Pb3SnS3Te (Amm2)

The starting structure is that of PbS (Fm-3m), with 1/4 of the Pb replaced by Sn and 1/4 of the S replaced by Te in one ordered arrangement.

The geometry is from r2SCAN (VASP, 500 eV cutoff) under symmetry constraints. Single-point runs followed with the hybrid HSE06 (VASP). Values from PBEsol (VASP) follow a separate relaxation.

Computing times, on virtual CPUs of a shared Intel Xeon server
Method | k-points | One run
r2SCAN (VASP) | 8×5×5 | not given
r2SCAN (GPAW) | 8×5×5 | 4.3 min on 8 CPUs
PBEsol (VASP) | 8×5×5 | not given
SCAN (VASP) | 8×5×5 | not given
SCAN+rVV10 (VASP) | 8×5×5 | not given
HSE06 (VASP) | 8×6×6 | not given
One run is the wall time to compute the 8-atom cell from scratch, at fixed geometry with those k-points, plus any analysis of its bands, orbitals and charges, which differs between methods. HSE06 (VASP) takes its exact exchange from every second k-point along each axis.

A machine-learned potential finds that this structure, once disturbed, distorts and gains at least 5 meV per atom. Spin-orbit coupling is left out of the properties listed below, though the crystal holds Pb and Te. The formation energy's elemental references include the S8 molecule.

{"space_group": "Amm2 (No. 38)", "abc_angstrom": [4.295, 12.179, 8.67], "angles": [90, 90, 90], "sites": [["S", "2a", 0, 0, 0.7544], ["S", "4e", 0.5, 0.2533, 0.0101], ["Sn", "2b", 0.5, 0, 0.5149], ["Te", "2a", 0, 0, 0.2635], ["Pb", "4d", 0, 0.259, 0.2325], ["Pb", "2b", 0.5, 0, 0.9819]]}

Sn has 4 S at 2.99 to 3.00 and 2 Te at 3.06 Å.

At 0 K, the machine-learned potential PET-OMAD-S finds it unstable, with imaginary vibration at the zone centre (down to 76i cm⁻¹).

Property | Method and value
Band gap (eV) | r2SCAN gives 0.13, HSE06 gives 0.31, PBEsol gives 0.00
Formation energy (eV/atom) | r2SCAN gives −0.533, PBEsol gives −0.451
Volume per atom (Å³) | r2SCAN gives 28.35, PBEsol gives 27.05

The r2SCAN gap is so narrow that the bands may be crossed or inverted.